Relaxed structures: Ru4Ge3Si

In Ru4Ge3Si, every Ge atom was replaced by Sn or Pb. Each began in the structure of Ru4Ge3Si, and the atoms and the lattice relaxed within its symmetry.

Ru4Sn3Si (R3), held on the lattice of Ru4Ge3Si, relaxed in PBE (VASP):
{"group": "R3", "cell": {"a": 6.899, "c": 8.33}, "sites": [["Ru", "3a", 0, 0, 0.3816], ["Ru", "9b", 0.0301, 0.2582, 0.8766], ["Si", "3a", 0, 0, 0.088], ["Sn", "9b", 0.108, 0.7119, 0.3002]]}
